Relaxed structures: BaMgC2O6

Films of BaMgC2O6 with (11-20) faces were cut to different thicknesses. Each has the bulk's composition, and bare surfaces. The in-plane lattice was held at the bulk's, and all atoms relaxed.

The (11-20) surface of BaMgC2O6 (R-3m), 7.5 Å film, relaxed in PBEsol (VASP):
30
Lattice="7.985 0.0001 0 -1.6515 5.9788 0 0 0 20.2629" pbc="T T F"
O 2.314 0.751 6.646
O 4.02 5.228 6.646
O 6.401 1.302 7.228
O -0.067 4.677 7.228
C 5.861 0.147 7.515
C 0.473 5.832 7.515
Ba 3.167 2.989 7.679
Mg -0.826 2.989 7.77
O 2.437 0.085 8.784
O 3.896 5.894 8.784
O 0.638 2.501 9.017
O 5.696 3.478 9.017
Ba 0 0 10.131
Mg 3.993 0 10.131
O 4.259 2.164 10.131
C 1.104 2.982 10.131
C 5.229 2.997 10.131
O 2.074 3.815 10.131
O 0.638 2.501 11.246
O 5.696 3.478 11.246
O 2.437 0.085 11.479
O 3.896 5.894 11.479
Mg -0.826 2.989 12.493
Ba 3.167 2.989 12.584
C 5.861 0.147 12.748
C 0.473 5.832 12.748
O 6.401 1.302 13.035
O -0.067 4.677 13.035
O 2.314 0.751 13.617
O 4.02 5.228 13.617

The (11-20) surface of BaMgC2O6 (R-3m), 10.1 Å film, relaxed in PBEsol (VASP):
40
Lattice="7.985 0.0001 0 -1.6515 5.9788 0 0 0 22.7773" pbc="T T F"
O 2.363 0.727 6.669
O 3.97 5.252 6.669
O 6.387 1.328 7.182
O -0.054 4.65 7.182
C 5.863 0.182 7.511
C 0.47 5.797 7.511
Ba 3.167 2.989 7.67
Mg -0.826 2.989 7.785
O 2.377 0.03 8.803
O 3.957 5.949 8.803
O 0.654 2.495 9.012
O 5.68 3.483 9.012
Mg 3.993 0 10.037
O 4.27 2.107 10.086
C 5.252 2.94 10.119
C 1.081 3.039 10.119
O 2.064 3.872 10.086
Ba 0 0 10.204
O 0.589 2.644 11.239
O 5.745 3.335 11.239
O 2.578 0.346 11.538
O 3.756 5.633 11.538
Ba 3.167 2.989 12.574
C 5.899 0.05 12.658
O 6.882 0.883 12.691
Mg -0.826 2.989 12.74
O -0.549 5.096 12.691
C 0.434 5.929 12.658
O 2.513 0.494 13.765
O 3.821 5.485 13.765
O 0.79 2.959 13.974
O 5.543 3.02 13.974
Mg 3.993 0 14.992
Ba 0 0 15.108
C 5.288 2.807 15.266
C 1.045 3.172 15.266
O 4.765 1.661 15.595
O 1.569 4.318 15.595
O 0.804 2.263 16.108
O 5.53 3.716 16.108
